BaGaP2O8 (C2/m)

The starting structure is a calculated one from the Alexandria database (agm002302162).

r2SCAN: meta-GGA DFT (VASP), gave the structure
MACE-MPA-0: machine-learned potential, relaxed for itself

Computing times, on virtual CPUs of a shared Intel Xeon server
Method | k-points | One run
r2SCAN (VASP) | 7×7×4 | 3 min on 6 CPUs
LAK (VASP) | 7×7×4 | 5.5 min on 4 CPUs
OFR2 (VASP) | 7×7×4 | 3.1 min on 4 CPUs
MACE-MPA-0 | n/a | under 1 s on 1 CPU
One run is the wall time to compute the 12-atom cell from scratch, at fixed geometry with those k-points, plus any analysis of its bands, orbitals and charges, which differs between methods.

The formation energy's elemental references include orthorhombic P. Optical values are for the mean permittivity over polarisations, from direct transitions, broadened by 0.1 eV or more, and lack excitons, local fields and phonons. They have a k-mesh of their own (10×10×6), which can leave them a few per cent off. In tests on transparent crystals, the index at 589 nm was typically 11% too high in PBEsol and 6% too high in r2SCAN. The density of states is a broadened average over interpolated bands, and can be 20% or more from the value at the Fermi level itself.

The crystal is monoclinic (C2/m). Its primitive cell in fractional coordinates:
a, b, c = 4.806, 4.806, 7.771 Å; α, β, γ = 93.66°, 93.66°, 65.09°
O 0.2358 0.2358 0.5545
O 0.7642 0.7642 0.4455
O 0.3137 0.3137 0.8831
O 0.6863 0.6863 0.1169
O 0.7626 0.2776 0.3162
O 0.2374 0.7224 0.6838
O 0.7224 0.2374 0.6838
O 0.2776 0.7626 0.3162
P 0.3713 0.3713 0.7009
P 0.6287 0.6287 0.2991
Ga 0 0 0.5
Ba 0 0 0

Property | r2SCAN | MACE-MPA-0
Formation energy (eV/atom) | −2.506 | −2.453
Volume per atom (Å³) | 13.53 | 14.31
Reflectance at 589 nm (%) | 2.8 | n/a
Refractive index at 589 nm | 1.35 | n/a
Bulk modulus (GPa) | n/a | 62
Density of states within 0.4 eV of E_F (states/eV per atom) | 0.68 | n/a

It has no band gap in r2SCAN, and the states at the Fermi level are mainly O p. The hybrid HSE06 in the program VASP has no result, as it failed a test of convergence.

At 0 K, MACE-MPA-0 finds no imaginary vibration in a supercell of 48 atoms.